Relaxed structures: MgO

In MgO, every Mg atom was replaced by Zn or Cd. Each began in the structure of MgO, and the atoms and the lattice relaxed within its symmetry.

MgO (Fm-3m), relaxed in rSCAN (GPAW):
{"group": "Fm-3m", "cell": {"a": 4.203}, "sites": [["Mg", "4a", 0, 0, 0], ["O", "4b", 0, 0, 0.5]]}

MgO (Fm-3m), relaxed in AM05 (SIESTA):
{"group": "Fm-3m", "cell": {"a": 4.247}, "sites": [["Mg", "4a", 0, 0, 0], ["O", "4b", 0, 0, 0.5]]}

CdO (Fm-3m), relaxed in rSCAN (GPAW):
{"group": "Fm-3m", "cell": {"a": 4.701}, "sites": [["Cd", "4a", 0, 0, 0], ["O", "4b", 0, 0, 0.5]]}
